CoPd3Zr2Si4 (C222)

CoPd3Zr2Si4 was built from Co2ZrSi2 (I4/mmm) by replacing 75% of the Co by Pd in an ordered pattern.

How was it computed?
r2SCAN: meta-GGA DFT (our DFT code), gave the structure
PBEsol: plane-wave DFT (our DFT code), relaxed for itself
LDA+SOC: plane-wave DFT (VASP), at the r2SCAN geometry

Computing times, on virtual CPUs of a shared AMD EPYC server
Method | k-points | One run
r2SCAN (our DFT code) | 7×7×7 | 2.7 min on 2 CPUs
PBEsol (our DFT code) | 7×7×7 | 2.9 min on 1 CPU
LDA+SOC (VASP) | 7×7×7 | not given
TPSS (VASP) | 7×7×7 | not given
MS-B86bl (VASP) | 7×7×7 | not given
One run is the wall time to compute the 10-atom cell from scratch, at fixed geometry with those k-points, plus any analysis of its bands, orbitals and charges, which differs between methods.

r2SCAN tends to overstate a metal's moments. Bulk CoPd3Zr2Si4 was computed with parallel spins. At its relaxed geometry under PBEsol, one antiparallel start ends within 15 meV per magnetic atom, so the true order is left open. That test may not hold for r2SCAN, which finds much larger moments.

Where are the atoms?
{"space_group": "C222 (No. 21)", "abc_angstrom": [5.51, 10.045, 5.517], "angles": [90, 90, 90], "sites": [["Si", "8l", 0.2397, 0.1358, 0.2404], ["Pd", "2d", 0, 0, 0.5], ["Pd", "2b", 0, 0.5, 0], ["Pd", "2c", 0, 0.5, 0.5], ["Co", "2a", 0, 0, 0], ["Zr", "4k", 0.25, 0.75, 0.243]]}

What does the calculation predict?
Property | r2SCAN | PBEsol | LDA+SOC
Formation energy (eV/atom) | −0.792 | −0.850 | n/a
Spin moment per atom (μB) | 0.14 | 0.08 | 0.08
Volume per atom (Å³) | 15.27 | 14.95 | n/a
Bulk modulus (GPa) | 169 | 178 | n/a

It has no band gap in r2SCAN.

What is known of its stability?
At 0 K, PBEsol finds no imaginary vibration at the zone centre. Its r2SCAN energy of mixing from Co2ZrSi2 and Pd2ZrSi2 in the I4/mmm structure is +14 meV/atom.